Hexagonal Cd4CrAlO7 from first principles

The starting structure is that of Zn4InGaO7 (P63/mmc), with In replaced by Cr, Zn replaced by Cd, and Ga replaced by Al.

VASP relaxed the atoms and the lattice in PBE+U, with PBE PAW potentials (O, Al, Cr_pv, Cd), a 520 eV cutoff, Gaussian smearing of 0.05 eV, U = 3.7 eV on Cr d and 8×8×1 k-points along the computed cell's own vectors. r2SCAN was run once at that geometry, with no U, from the same starting spins. Its potential for Cr has the 3p shell in the core. The spins are collinear and spin–orbit coupling is left out, so no moment has an orbital part. An atom's moment is the part within a sphere round it, so the atoms' moments needn't add up to the cell's. In a test, such moments on V to Ni lay typically 0.2 to 0.4 μB from measured ordered moments. In a test, a search of spin orders like the one below ended with antiparallel spins for three in four known antiferromagnets, and with parallel ones for seven in eight ferromagnets.

Computing times, on virtual CPUs of a shared Intel Xeon server
Method | k-points | Work | Runs | Total CPU time
PBE+U (VASP) | 8×8×1 | 1 cell of 26 atoms, relaxed | 3 | 2 h
r2SCAN (VASP) | 8×8×1 | 1 cell of 26 atoms, fixed geometry | 1 | 1.7 h
A total includes any relaxation, mostly from another method's geometry, and further runs for band edges, spin states, other properties or references, whose cells and meshes can differ.

The PBE+U formation energy is against the pure elements, each relaxed by the same method but with no U on Cr. It includes the fitted corrections of Wang et al. (2021) that the Materials Project uses: −0.687 eV for each O and −1.999 eV for each Cr. In a test on known compounds, such values lay typically 0.05 eV per atom from measured enthalpies, and over 0.18 in one case of ten. It doesn't show whether the crystal is stable against other compounds.

The crystal is hexagonal, P63/mmc (No. 194), with a = 3.388 Å, c = 36.425 Å. These and the sites are of the conventional cell, and the computed one has 26 atoms.

Element | Site | Position | Spin moment in PBE+U (μB) | Spin moment in r2SCAN (μB)
O | 4f | 2/3, 1/3, 0.0244 | −0.10 | −0.07
O | 4e | 0, 0, 0.1120 | 0.00 | 0.00
O | 4f | 2/3, 1/3, 0.1985 | 0.00 | 0.00
O | 2b | 0, 0, 1/4 | 0.00 | 0.00
Al | 2d | 2/3, 1/3, 1/4 | 0.00 | 0.00
Cr | 2a | 0, 0, 0 | 3.09 | 3.04
Cd | 4f | 2/3, 1/3, 0.0856 | 0.00 | 0.00
Cd | 4e | 0, 0, 0.1728 | 0.00 | 0.00

Property | Method and value
Net spin moment of the 26-atom cell | PBE+U gives 6.00 μB, r2SCAN gives 6.00 μB
Formation energy | PBE+U gives −1.827 eV/atom
Volume | PBE+U gives 13.92 Å³ per atom

In PBE+U the state given has parallel spins, and a gap at the computed k-points. Its spins started with sizes of 4 μB on Cr. The crystal was first relaxed from a start with parallel spins, and one other pattern of signs was then tried at that geometry. The first state is the one given. The other had antiparallel spins that cancel, and lay within 1 meV per atom of Cr of it, above or below. So small a difference leaves the true order open. The relaxation kept the symmetry of the atoms and their starting spins. Any distortions of under 0.02 Å were then averaged out.